Relaxed structures: TiNbRu3Al3

In TiNbRu3Al3, every Ru atom was replaced by Co, Mo or Pt. Each began in the structure of TiNbRu3Al3, and the atoms and the lattice relaxed within its symmetry.

TiNbRu3Al3 (Pmm2), unstable to distortion according to a learned potential, relaxed in vdW-DF3-opt2 (Quantum ESPRESSO):
{"group": "Pmm2", "cell": {"a": 3.188, "b": 4.264, "c": 8.695}, "sites": [["Al", "1b", 0, 0.5, 0.2414], ["Al", "1b", 0, 0.5, 0.7491], ["Al", "1c", 0.5, 0, 0.7489], ["Nb", "1a", 0, 0, 0.0145], ["Ru", "1a", 0, 0, 0.5249], ["Ru", "1c", 0.5, 0, 0.2451], ["Ru", "1d", 0.5, 0.5, 0.9813], ["Ti", "1d", 0.5, 0.5, 0.4948]]}

TiNbCo3Al3 (Pmm2), spin-polarized, unstable to distortion according to a learned potential, relaxed in PBEsol (GPAW):
{"group": "Pmm2", "cell": {"a": 2.868, "b": 4.175, "c": 8.968}, "sites": [["Al", "1b", 0, 0.5, 0.2511], ["Al", "1b", 0, 0.5, 0.7951], ["Al", "1c", 0.5, 0, 0.704], ["Co", "1a", 0, 0, 0.4673], ["Co", "1c", 0.5, 0, 0.2373], ["Co", "1d", 0.5, 0.5, 0.0312], ["Nb", "1a", 0, 0, 0.009], ["Ti", "1d", 0.5, 0.5, 0.5049]]}

TiNbMo3Al3 (Pmm2), relaxed in PBEsol (GPAW):
{"group": "Pmm2", "cell": {"a": 3.354, "b": 4.26, "c": 8.657}, "sites": [["Al", "1b", 0, 0.5, 0.2425], ["Al", "1b", 0, 0.5, 0.7515], ["Al", "1c", 0.5, 0, 0.7474], ["Mo", "1a", 0, 0, 0.502], ["Mo", "1c", 0.5, 0, 0.2607], ["Mo", "1d", 0.5, 0.5, 0.9898], ["Nb", "1a", 0, 0, 0.004], ["Ti", "1d", 0.5, 0.5, 0.502]]}

TiNbPt3Al3 (Pmm2), unstable to distortion according to a learned potential, relaxed in r2SCAN (VASP):
{"group": "Pmm2", "cell": {"a": 2.844, "b": 4.472, "c": 9.659}, "sites": [["Al", "1b", 0, 0.5, 0.2145], ["Al", "1b", 0, 0.5, 0.7137], ["Al", "1c", 0.5, 0, 0.7824], ["Nb", "1a", 0, 0, 0.036], ["Pt", "1a", 0, 0, 0.5626], ["Pt", "1c", 0.5, 0, 0.2862], ["Pt", "1d", 0.5, 0.5, 0.9377], ["Ti", "1d", 0.5, 0.5, 0.4669]]}

TiNbPt3Al3 (Pmm2), unstable to distortion according to a learned potential, relaxed in PBEsol (GPAW):
{"group": "Pmm2", "cell": {"a": 2.827, "b": 4.472, "c": 9.6}, "sites": [["Al", "1b", 0, 0.5, 0.2133], ["Al", "1b", 0, 0.5, 0.7115], ["Al", "1c", 0.5, 0, 0.784], ["Nb", "1a", 0, 0, 0.0378], ["Pt", "1a", 0, 0, 0.5607], ["Pt", "1c", 0.5, 0, 0.2882], ["Pt", "1d", 0.5, 0.5, 0.9396], ["Ti", "1d", 0.5, 0.5, 0.465]]}

TiNbPt3Al3 (Pmm2), unstable to distortion according to a learned potential, relaxed in vdW-DF3-opt2 (Quantum ESPRESSO):
{"group": "Pmm2", "cell": {"a": 2.848, "b": 4.475, "c": 9.641}, "sites": [["Al", "1b", 0, 0.5, 0.2143], ["Al", "1b", 0, 0.5, 0.7111], ["Al", "1c", 0.5, 0, 0.7841], ["Nb", "1a", 0, 0, 0.0378], ["Pt", "1a", 0, 0, 0.5623], ["Pt", "1c", 0.5, 0, 0.2884], ["Pt", "1d", 0.5, 0.5, 0.9372], ["Ti", "1d", 0.5, 0.5, 0.4648]]}

TiNbCo3Al3 (Pmm2), held on the lattice of TiNbRu3Al3, spin-polarized, relaxed in r2SCAN (VASP):
{"group": "Pmm2", "cell": {"a": 3.175, "b": 4.276, "c": 8.712}, "sites": [["Al", "1b", 0, 0.5, 0.236], ["Al", "1b", 0, 0.5, 0.7737], ["Al", "1c", 0.5, 0, 0.7308], ["Co", "1a", 0, 0, 0.4903], ["Co", "1c", 0.5, 0, 0.2587], ["Co", "1d", 0.5, 0.5, 0.0049], ["Nb", "1a", 0, 0, 0.0085], ["Ti", "1d", 0.5, 0.5, 0.4973]]}

TiNbCo3Al3 (Pmm2), held on the lattice of TiNbRu3Al3, spin-polarized, relaxed in PBEsol (GPAW):
{"group": "Pmm2", "cell": {"a": 3.169, "b": 4.253, "c": 8.666}, "sites": [["Al", "1b", 0, 0.5, 0.2454], ["Al", "1b", 0, 0.5, 0.7846], ["Al", "1c", 0.5, 0, 0.7167], ["Co", "1a", 0, 0, 0.4766], ["Co", "1c", 0.5, 0, 0.239], ["Co", "1d", 0.5, 0.5, 0.0239], ["Nb", "1a", 0, 0, 0.0158], ["Ti", "1d", 0.5, 0.5, 0.498]]}
